Relaxed structures: Sn3Ge2Si7

In Sn3Ge2Si7, every Si atom was replaced by C or Pb. Each began in the structure of Sn3Ge2Si7, and the atoms and the lattice relaxed within its symmetry.

Sn3Ge2Si7 (P3m1), relaxed in PBEsol:
{"group": "P3m1", "cell": {"a": 4.068, "c": 19.94}, "sites": [["Ge", "1a", 0, 0, 0.2424], ["Ge", "1b", "1/3", "2/3", 0.5429], ["Si", "1a", 0, 0, 0.7579], ["Si", "1a", 0, 0, 0.8754], ["Si", "1b", "1/3", "2/3", 0.4226], ["Si", "1b", "1/3", "2/3", 0.9101], ["Si", "1c", "2/3", "1/3", 0.0882], ["Si", "1c", "2/3", "1/3", 0.2054], ["Si", "1c", "2/3", "1/3", 0.5801], ["Sn", "1a", 0, 0, 0.3749], ["Sn", "1b", "1/3", "2/3", 0.0402], ["Sn", "1c", "2/3", "1/3", 0.7099]]}

Sn3Ge2C7 (P3m1), unstable to distortion according to a learned potential, relaxed in PBEsol:
{"group": "P3m1", "cell": {"a": 3.326, "c": 16.476}, "sites": [["C", "1a", 0, 0, 0.7776], ["C", "1a", 0, 0, 0.867], ["C", "1b", "1/3", "2/3", 0.4359], ["C", "1b", "1/3", "2/3", 0.8991], ["C", "1c", "2/3", "1/3", 0.0857], ["C", "1c", "2/3", "1/3", 0.1784], ["C", "1c", "2/3", "1/3", 0.5929], ["Ge", "1a", 0, 0, 0.2221], ["Ge", "1b", "1/3", "2/3", 0.5538], ["Sn", "1a", 0, 0, 0.3832], ["Sn", "1b", "1/3", "2/3", 0.0294], ["Sn", "1c", "2/3", "1/3", 0.7249]]}

Sn3Ge2Pb7 (P3m1), unstable to distortion according to a learned potential, relaxed in PBEsol:
{"group": "P3m1", "cell": {"a": 4.669, "c": 23.161}, "sites": [["Ge", "1a", 0, 0, 0.2575], ["Ge", "1b", "1/3", "2/3", 0.5361], ["Pb", "1a", 0, 0, 0.7423], ["Pb", "1a", 0, 0, 0.871], ["Pb", "1b", "1/3", "2/3", 0.4181], ["Pb", "1b", "1/3", "2/3", 0.9223], ["Pb", "1c", "2/3", "1/3", 0.0924], ["Pb", "1c", "2/3", "1/3", 0.2221], ["Pb", "1c", "2/3", "1/3", 0.5714], ["Sn", "1a", 0, 0, 0.3717], ["Sn", "1b", "1/3", "2/3", 0.0474], ["Sn", "1c", "2/3", "1/3", 0.6978]]}
